Computed properties of PdAgSn4 (P4/mmm)

This crystal was derived from PdAuSn4 (P4/mmm) by replacing Au by Ag.

The geometry is from r2SCAN (our DFT code, 500 eV cutoff) under symmetry constraints. Values from the hybrid HSE06 (our DFT code) follow a separate relaxation.

Computing times, on virtual CPUs of a shared AMD EPYC server
Method | k-points | One run
r2SCAN (our DFT code) | 7×7×5 | 30 s on 1 CPU
mBEEF (VASP) | 7×7×5 | not given
r2SCAN+SOC (our DFT code) | 7×7×5 | 65 s on 1 CPU
HSE06 (our DFT code) | 6×6×4 | 64 s on 2 CPUs
HISS+SOC (our DFT code) | 6×6×4 | 2.1 min on 12 CPUs
One run is the wall time to compute the 6-atom cell from scratch, at fixed geometry with those k-points, plus any analysis of its bands, orbitals and charges, which differs between methods.

The plasma energy is the unscreened one, from the bands' slopes on the Fermi surface, which was sampled on a fine grid of its own, and not on the k-mesh. It is not the plasmon's energy, which is shifted by transitions between bands. Among metals that have been measured, Drude fits to optical data mostly come within 10% of such values for simple and noble metals. They are up to about 40% lower for transition metals and their compounds, and lower still for strongly correlated ones. The mean over directions is a root mean square. The resistivity is only the part that phonons cause in a perfect, ordered crystal, by the Boltzmann equation with harmonic phonons and no thermal expansion. In tests, half of 74 compounds measured 1.1 to 2 times r2SCAN's value, or 1.2 to 2.1 times PBEsol's, in part from their defects. A quarter measured more, carbides often several times as much, and a few about a third less than was computed. The mean over directions is the inverse of the mean conductivity, and is near a polycrystal's value. HSE06 tends to make a metal's bands too wide and its moments too large, so a GGA is often nearer to measurement.

Method | Formation energy (eV/atom) | Volume per atom (Å³) | Resistivity from phonons at 300 K (mean over directions), in μΩ cm | Drude plasma energy (mean over directions), in eV
r2SCAN | −0.099 | 24.04 | 18.0 | 6.59
HSE06 | −0.167 | 24.10 | n/a | n/a

It has no band gap in r2SCAN. It has none in HSE06 or HISS+SOC either.

At 0 K, r2SCAN finds no imaginary vibration in a supercell of 108 atoms.

The crystal is tetragonal (P4/mmm). Its primitive cell in extended XYZ format, in Å:
6
Lattice="4.6996 0 0 0 4.6996 0 0 0 6.5301" pbc="T T T"
Pd 0 0 0
Sn 0 2.35 1.576
Sn 0 2.35 4.954
Sn 2.35 0 1.576
Sn 2.35 0 4.954
Ag 2.35 2.35 3.265